Relaxed structures: Ag2In

In Ag2In, every Ag atom was replaced by Cu, Pd or Au. Each began in the structure of Ag2In, and the atoms and the lattice relaxed within its symmetry.

Ag2In (R3m), relaxed in r2SCAN (our DFT code):
{"group": "R3m", "cell": {"a": 3.107, "c": 20.871}, "sites": [["Ag", "3a", 0, 0, 0.0021], ["Ag", "3a", 0, 0, 0.7757], ["In", "3a", 0, 0, 0.2223]]}

Ag2In (R3m), relaxed in PBEsol (our DFT code):
{"group": "R3m", "cell": {"a": 3.07, "c": 20.599}, "sites": [["Ag", "3a", 0, 0, 0.0017], ["Ag", "3a", 0, 0, 0.776], ["In", "3a", 0, 0, 0.2222]]}

Ag2In (R3m), relaxed in LDA (GPAW):
{"group": "R3m", "cell": {"a": 3.03, "c": 20.26}, "sites": [["Ag", "3a", 0, 0, 0.2239], ["Ag", "3a", 0, 0, 0.9984], ["In", "3a", 0, 0, 0.7778]]}

Ag2In (R3m), relaxed in BEEF-vdW (VASP):
{"group": "R3m", "cell": {"a": 3.179, "c": 21.537}, "sites": [["Ag", "3a", 0, 0, 0.0024], ["Ag", "3a", 0, 0, 0.7754], ["In", "3a", 0, 0, 0.2223]]}

Ag2In (R3m), relaxed in r2SCAN+D3(BJ)-ATM (our DFT code):
{"group": "R3m", "cell": {"a": 3.087, "c": 20.8}, "sites": [["Ag", "3a", 0, 0, 0.002], ["Ag", "3a", 0, 0, 0.7758], ["In", "3a", 0, 0, 0.2222]]}

Ag2In (R3m), relaxed in HSE06 (our DFT code):
{"group": "R3m", "cell": {"a": 3.11, "c": 21.24}, "sites": [["Ag", "3a", 0, 0, 0.0018], ["Ag", "3a", 0, 0, 0.776], ["In", "3a", 0, 0, 0.2223]]}

Cu2In (R3m), unstable to distortion according to a learned potential, relaxed in r2SCAN (our DFT code):
{"group": "R3m", "cell": {"a": 2.975, "c": 18.288}, "sites": [["Cu", "3a", 0, 0, 0.0067], ["Cu", "3a", 0, 0, 0.7712], ["In", "3a", 0, 0, 0.2222]]}

Cu2In (R3m), unstable to distortion according to a learned potential, relaxed in PBEsol (our DFT code):
{"group": "R3m", "cell": {"a": 2.944, "c": 18.292}, "sites": [["Cu", "3a", 0, 0, 0.0064], ["Cu", "3a", 0, 0, 0.7714], ["In", "3a", 0, 0, 0.2222]]}

Cu2In (R3m), unstable to distortion according to a learned potential, relaxed in BEEF-vdW (VASP):
{"group": "R3m", "cell": {"a": 3.057, "c": 18.724}, "sites": [["Cu", "3a", 0, 0, 0.0068], ["Cu", "3a", 0, 0, 0.771], ["In", "3a", 0, 0, 0.2222]]}

Cu2In (R3m), unstable to distortion according to a learned potential, relaxed in r2SCAN+D3(BJ)-ATM (our DFT code):
{"group": "R3m", "cell": {"a": 2.95, "c": 18.301}, "sites": [["Cu", "3a", 0, 0, 0.2287], ["Cu", "3a", 0, 0, 0.9935], ["In", "3a", 0, 0, 0.7778]]}

Cu2In (R3m), unstable to distortion according to a learned potential, relaxed in HSE06 (our DFT code):
{"group": "R3m", "cell": {"a": 3.003, "c": 18.589}, "sites": [["Cu", "3a", 0, 0, 0.2282], ["Cu", "3a", 0, 0, 0.994], ["In", "3a", 0, 0, 0.7778]]}

Pd2In (R3m), relaxed in PBEsol (our DFT code):
{"group": "R3m", "cell": {"a": 3.02, "c": 18.979}, "sites": [["In", "3a", 0, 0, 0.7777], ["Pd", "3a", 0, 0, 0.0016], ["Pd", "3a", 0, 0, 0.2207]]}

Pd2In (R3m), relaxed in LDA (GPAW):
{"group": "R3m", "cell": {"a": 2.989, "c": 18.768}, "sites": [["In", "3a", 0, 0, 0.7777], ["Pd", "3a", 0, 0, 0.0015], ["Pd", "3a", 0, 0, 0.2208]]}

Pd2In (R3m), relaxed in BEEF-vdW (VASP):
{"group": "R3m", "cell": {"a": 3.13, "c": 19.311}, "sites": [["In", "3a", 0, 0, 0.2223], ["Pd", "3a", 0, 0, 0.7799], ["Pd", "3a", 0, 0, 0.9977]]}

Pd2In (R3m), relaxed in r2SCAN+D3(BJ)-ATM (our DFT code):
{"group": "R3m", "cell": {"a": 3.052, "c": 18.913}, "sites": [["In", "3a", 0, 0, 0.7777], ["Pd", "3a", 0, 0, 0.002], ["Pd", "3a", 0, 0, 0.2203]]}

Pd2In (R3m), relaxed in HSE06 (our DFT code):
{"group": "R3m", "cell": {"a": 3.093, "c": 18.808}, "sites": [["In", "3a", 0, 0, 0.7777], ["Pd", "3a", 0, 0, 0.0028], ["Pd", "3a", 0, 0, 0.2195]]}

Cu2In (R3m), held on the lattice of Ag2In, relaxed in r2SCAN (our DFT code):
{"group": "R3m", "cell": {"a": 3.106, "c": 20.868}, "sites": [["Cu", "3a", 0, 0, 0.2342], ["Cu", "3a", 0, 0, 0.9879], ["In", "3a", 0, 0, 0.7779]]}

Cu2In (R3m), held on the lattice of Ag2In, relaxed in PBEsol (our DFT code):
{"group": "R3m", "cell": {"a": 3.07, "c": 20.599}, "sites": [["Cu", "3a", 0, 0, 0.2329], ["Cu", "3a", 0, 0, 0.9893], ["In", "3a", 0, 0, 0.7778]]}

Cu2In (R3m), held on the lattice of Ag2In, relaxed in BEEF-vdW (VASP):
{"group": "R3m", "cell": {"a": 3.179, "c": 21.537}, "sites": [["Cu", "3a", 0, 0, 0.2346], ["Cu", "3a", 0, 0, 0.9877], ["In", "3a", 0, 0, 0.7777]]}

Cu2In (R3m), held on the lattice of Ag2In, relaxed in r2SCAN+D3(BJ)-ATM (our DFT code):
{"group": "R3m", "cell": {"a": 3.087, "c": 20.8}, "sites": [["Cu", "3a", 0, 0, 0.2337], ["Cu", "3a", 0, 0, 0.9885], ["In", "3a", 0, 0, 0.7779]]}

Cu2In (R3m), held on the lattice of Ag2In, relaxed in HSE06 (our DFT code):
{"group": "R3m", "cell": {"a": 3.11, "c": 21.24}, "sites": [["Cu", "3a", 0, 0, 0.2324], ["Cu", "3a", 0, 0, 0.9899], ["In", "3a", 0, 0, 0.7777]]}
